Crystal record: GaAlPSb (I212121)

The starting structure is that of GaP (F-43m), with 1/2 of the Ga replaced by Al and 1/2 of the P replaced by Sb in one ordered arrangement.

How was it computed?
Structure relaxed by PBE in the program VASP. Also run on that structure: the hybrid PBE0@PBE (GPAW) and rSCAN (GPAW). Relaxed separately: the machine-learned potential SevenNet-0+D3(BJ).

Computing times, on virtual CPUs of a shared server
Method | k-points | One run
PBE (VASP) | 6×6×6 | not given
rSCAN (GPAW) | 6×6×6 | 8.3 min on 2 CPUs
PBE0@PBE (GPAW) | 3×3×3 | 2.1 min on 2 CPUs
SevenNet-0+D3(BJ) | n/a | under 1 s on 1 CPU
One run is the wall time to compute the 8-atom cell from scratch, at fixed geometry with those k-points, plus any analysis of its bands, orbitals and charges, which differs between methods.

The formation energy's elemental references include orthorhombic P.

Where are the atoms?
The crystal is orthorhombic (I212121). Its primitive cell in POSCAR format:
GaAlPSb
1.0
-2.9251 5.8846 2.9252
2.9251 5.8846 -2.9252
-2.9251 -5.8846 -2.9252
Al P Ga Sb
2 2 2 2
Direct
0.3587 0.6087 0.75
0.1413 0.8913 0.25
0.9988 0.25 0.2488
0.5012 0.75 0.2512
0.8638 0.1138 0.75
0.6362 0.3862 0.25
0.25 0.9958 0.7458
0.75 0.5042 0.7542

Al has 2 P at 2.44 and 2 Sb at 2.64 Å; Ga has 2 P at 2.46 and 2 Sb at 2.63 Å.

What does the calculation predict?
Property | Method and value
Band gap (eV) | PBE gives 0.42, PBE0@PBE gives 1.65, rSCAN gives 0.75
Formation energy (eV/atom) | PBE gives −0.269, SevenNet-0+D3(BJ) gives −0.248
Volume per atom (Å³) | PBE gives 25.18, SevenNet-0+D3(BJ) gives 23.98
Bulk modulus (GPa) | PBE gives 60, SevenNet-0+D3(BJ) gives 67
Harmonic-mean electron mass (m_e) | PBE gives 0.086
Harmonic-mean hole mass (m_e) | PBE gives 0.14

In PBE the gap is direct; the valence edge is mainly Sb p and P p.

What is known of its stability?
At 0 K, PBE finds no imaginary vibration at the zone centre.